Crystal record: PPbF7 (P-1)

PPbF7 was built from SbPbF7 (P-1) by replacing Sb by P.

Structure relaxed by r2SCAN+rVV10 in our DFT code. Also run on that structure: the hybrid HSE06 (our DFT code). Relaxed separately: rVV10 (our DFT code).

Computing times, on virtual CPUs of a shared AMD EPYC server
Method | k-points | One run
r2SCAN+rVV10 (our DFT code) | 5×3×3 | 55 s on 1 CPU
rVV10 (our DFT code) | 5×3×3 | 42 s on 1 CPU
GLLB-SC (GPAW) | 5×3×3 | not given
HSE06 (our DFT code) | 4×2×2 | 74 s on 1 CPU
HISS (our DFT code) | 4×2×2 | 84 s on 1 CPU
HSE06+BSE (VASP) | 5×3×3 | not given
One run is the wall time to compute the 18-atom cell from scratch, at fixed geometry with those k-points, plus any analysis of its bands, orbitals and charges, which differs between methods. Semilocal runs correct the energies, forces and stresses of HSE06 (our DFT code) and HISS (our DFT code) for a coarse k-mesh, and a single run's time leaves them out. The time of a method with +BSE in its name includes its semilocal bands and screening, but not the run whose gap it borrows.

Spin-orbit coupling is left out of the properties listed below, though the crystal holds Pb. The formation energy's elemental references include orthorhombic P. The HSE06 k-mesh is coarse, which can put its gap about 0.05 eV off.

The crystal is triclinic (P-1). Its primitive cell in POSCAR format:
PPbF7
1.0
4.5494 -0.0056 0.0237
-0.043 7.0534 0.0292
-1.527 -2.0471 6.7598
F P Pb
14 2 2
Direct
0.0894 0.0689 0.8365
0.9106 0.9311 0.1635
0.141 0.1842 0.5762
0.859 0.8158 0.4238
0.2152 0.3954 0.8883
0.7848 0.6046 0.1117
0.2806 0.5828 0.5868
0.7194 0.4172 0.4132
0.3843 0.6892 0.2596
0.6157 0.3108 0.7404
0.4375 0.7995 0.9989
0.5625 0.2005 0.0011
0.4844 0.9842 0.689
0.5156 0.0158 0.311
0.3528 0.1889 0.7877
0.6472 0.8111 0.2123
0.1758 0.3415 0.2883
0.8242 0.6585 0.7117

Property | r2SCAN+rVV10 | HSE06 | rVV10
Band gap (eV) | 6.23 | 7.21 | 5.28
Formation energy (eV/atom) | −2.824 | n/a | −2.607
Volume per atom (Å³) | 12.08 | n/a | 12.67
Bulk modulus (GPa) | n/a | n/a | 37
Harmonic-mean electron mass (m_e) | 1.259 | 1.236 | 1.139

In r2SCAN+rVV10 the gap is nearly direct; the valence edge is mainly F p and Pb s; the conduction edge is mainly Pb p. TASK in the program GPAW has no result, as it didn't converge within the allowed steps. Excitons were added by the Bethe-Salpeter equation (HSE06+BSE, in VASP), on r2SCAN bands moved rigidly to the gap of HSE06. In tests, such excitons' binding energies lay 10 to 90% above those of published calculations. The ions are held still. In a polar crystal their screening weakens the real binding, at times severalfold if it is well under 1 eV. The equation's k-mesh and limited bands can put its refractive index 5% off, or 10% near the absorption edge. HSE06's gap is often 1 to 3 eV too narrow in a wide-gap crystal, and about 1 eV in a thin film, which puts the excitons too low by as much, and an index up to 15% too high. In HSE06+BSE, the lowest direct exciton's binding energy is 1.43 eV, the lowest bright exciton's energy is 5.85 eV and the mean refractive index at 589 nm is 1.67. The binding energy counts from the smallest direct gap, and that exciton is dark or weak.

At 0 K, rVV10 finds no imaginary vibration at the zone centre.